Computed properties of SrEuTl4 (P-6m2)

This crystal was derived from BaTl2 (P63/mmc) by replacing Ba by Sr, then making a 1 + 1 superlattice of Sr and Eu (0001) planes.

Method
Structure relaxed by PBEsol in the program VASP. Also run on that structure: PW91+U (ABINIT; with U = 6.0 eV on Eu f). Relaxed separately: the machine-learned potential PET-OMat-S.

Computing times, on virtual CPUs of a shared server
Method | k-points | One run
PBEsol (VASP) | 9×9×5 | 3.9 min on 16 CPUs
LAK (VASP) | 9×9×5 | 19 min on 12 CPUs
PET-OMat-S | n/a | under 1 s on 1 CPU
One run is the wall time to compute the 6-atom cell from scratch, at fixed geometry with those k-points, plus any analysis of its bands, orbitals and charges, which differs between methods.

The density of states is a broadened average over interpolated bands, and can be 20% or more from the value at the Fermi level itself. The orbitals' densities at the program's own Fermi level add up to more than the PBEsol density of states. Two such values in three are over 10% too low, and some by half. PBEsol: Without U the 4f levels lie too near the Fermi level. The spins were started parallel, and another order may lie lower.

Properties
Property | PBEsol | PW91+U | PET-OMat-S
Formation energy (eV/atom) | −0.395 | n/a | −0.349
Spin moment per atom (μB) | 1.17 | 1.19 | n/a
Volume per atom (Å³) | 29.54 | n/a | 32.02
Bulk modulus (GPa) | n/a | n/a | 28
Density of states within 0.4 eV of E_F (states/eV per atom) | 0.86 | 0.28 | n/a

It has no band gap in PBEsol.

Stability
At 0 K, PET-OMat-S finds no imaginary vibration in a supercell of 48 atoms.

Structure
The crystal is hexagonal (P-6m2). Its primitive cell in JSON:
{"lattice_angstrom": [[5.0661, 0.0, 0.0], [-2.533, 4.3874, 0.0], [0.0, 0.0, 7.9743]], "species": ["Eu", "Sr", "Tl", "Tl", "Tl", "Tl"], "fractional": [[0.0, 0.0, 0.25], [0.0, 0.0, 0.75], [0.6667, 0.3333, 0.4489], [0.3333, 0.6667, 0.958], [0.3333, 0.6667, 0.542], [0.6667, 0.3333, 0.0511]]}